Relaxed structures: Ta2O5

The outermost plane of O on both faces of a (010) film of Ta2O5 was replaced by S or Se. The film has 14 atoms in its cell. They relaxed, at the in-plane lattice that an earlier step gave it.

A (010) film of Ta2O5, about 13 Å thick, relaxed in PBEsol (VASP):
14
Lattice="3.8659 0 0 0 3.8437 0 0 0 24.3219" pbc="T T F"
O 0 0 6.67
O 1.933 1.922 6.656
Ta 0 1.922 7.026
O 0 1.922 8.906
Ta 0 1.922 10.809
O 1.933 1.922 10.841
O 0 0 11.329
O 0 1.922 12.993
Ta 0 0 13.513
O 1.933 0 13.481
O 0 0 15.416
Ta 0 0 17.296
O 1.933 0 17.666
O 0 1.922 17.652

A (010) film of Ta2O5, about 13 Å thick, relaxed in PBE (SIESTA):
14
Lattice="3.8659 0 0 0 3.8437 0 0 0 24.3219" pbc="T T F"
O 0 0 6.597
O 1.933 1.922 6.581
Ta 0 1.922 6.967
O 0 1.922 8.862
Ta 0 1.922 10.776
O 1.933 1.922 10.805
O 0 0 11.324
O 0 1.922 12.998
Ta 0 0 13.546
O 1.933 0 13.517
O 0 0 15.46
Ta 0 0 17.354
O 1.933 0 17.741
O 0 1.922 17.725

A (010) film of Ta2O5, about 13 Å thick, with S for the outermost O, relaxed in PBEsol (VASP):
14
Lattice="3.8659 0 0 0 3.8437 0 0 0 24.0076" pbc="T T F"
S 0 0 5.537
S 1.933 1.922 5.509
Ta 0 1.922 6.837
O 0 1.922 8.726
O 1.933 1.922 10.629
Ta 0 1.922 10.659
O 0 0 11.187
O 0 1.922 12.821
Ta 0 0 13.349
O 1.933 0 13.378
O 0 0 15.281
Ta 0 0 17.171
S 1.933 0 18.499
S 0 1.922 18.47

A (010) film of Ta2O5, about 13 Å thick, with S for the outermost O, relaxed in PBE (SIESTA):
14
Lattice="3.8659 0 0 0 3.8437 0 0 0 24.0076" pbc="T T F"
S 1.933 1.922 5.419
S 0 0 5.452
Ta 0 1.922 6.776
O 0 1.922 8.681
Ta 0 1.922 10.626
O 1.933 1.922 10.593
O 0 0 11.184
O 0 1.922 12.824
Ta 0 0 13.381
O 1.933 0 13.414
O 0 0 15.327
Ta 0 0 17.231
S 1.933 0 18.589
S 0 1.922 18.556

A (010) film of Ta2O5, about 13 Å thick, with Se for the outermost O, relaxed in PBEsol (VASP):
14
Lattice="3.8659 0 0 0 3.8437 0 0 0 24.0076" pbc="T T F"
Se 0 0 5.169
Se 1.933 1.922 5.166
Ta 0 1.922 6.839
O 0 1.922 8.74
Ta 0 1.922 10.654
O 1.933 1.922 10.663
O 0 0 11.168
O 0 1.922 12.84
O 1.933 0 13.344
Ta 0 0 13.354
O 0 0 15.267
Ta 0 0 17.168
Se 1.933 0 18.842
Se 0 1.922 18.839

A (010) film of Ta2O5, about 13 Å thick, with Se for the outermost O, relaxed in PBE (SIESTA):
14
Lattice="3.8659 0 0 0 3.8437 0 0 0 24.0076" pbc="T T F"
Se 0 0 5.025
Se 1.933 1.922 5.022
Ta 0 1.922 6.786
O 0 1.922 8.695
Ta 0 1.922 10.621
O 1.933 1.922 10.628
O 0 0 11.163
O 0 1.922 12.845
Ta 0 0 13.387
O 1.933 0 13.38
O 0 0 15.313
Ta 0 0 17.222
Se 1.933 0 18.986
Se 0 1.922 18.983
